Relaxed structures: La2C3

In La2C3, every La atom was replaced by Y, Pr or Lu. Each began in the structure of La2C3, and the atoms and the lattice relaxed within its symmetry.

La2C3 (I-43d), relaxed in r2SCAN (VASP):
{"group": "I-43d", "cell": {"a": 8.828}, "sites": [["C", "24d", 0, 0.25, 0.3001], ["La", "16c", 0.0521, 0.0521, 0.0521]]}

La2C3 (I-43d), relaxed in PBEsol (VASP):
{"group": "I-43d", "cell": {"a": 8.7}, "sites": [["C", "24d", 0, 0.25, 0.2985], ["La", "16c", 0.0526, 0.0526, 0.0526]]}

Lu2C3 (I-43d), unstable to distortion according to a learned potential, relaxed in r2SCAN (VASP):
{"group": "I-43d", "cell": {"a": 7.991}, "sites": [["C", "24d", 0, 0.25, 0.2911], ["Lu", "16c", 0.05, 0.05, 0.05]]}

Lu2C3 (I-43d), unstable to distortion according to a learned potential, relaxed in PBEsol (VASP):
{"group": "I-43d", "cell": {"a": 7.903}, "sites": [["C", "24d", 0, 0.25, 0.2897], ["Lu", "16c", 0.05, 0.05, 0.05]]}

Lu2C3 (I-43d), held on the lattice of La2C3, relaxed in r2SCAN (VASP):
{"group": "I-43d", "cell": {"a": 8.829}, "sites": [["C", "24d", 0, 0.25, 0.2989], ["Lu", "16c", 0.0433, 0.0433, 0.0433]]}

Lu2C3 (I-43d), held on the lattice of La2C3, relaxed in PBEsol (VASP):
{"group": "I-43d", "cell": {"a": 8.7}, "sites": [["C", "24d", 0, 0.25, 0.2974], ["Lu", "16c", 0.0464, 0.0464, 0.0464]]}
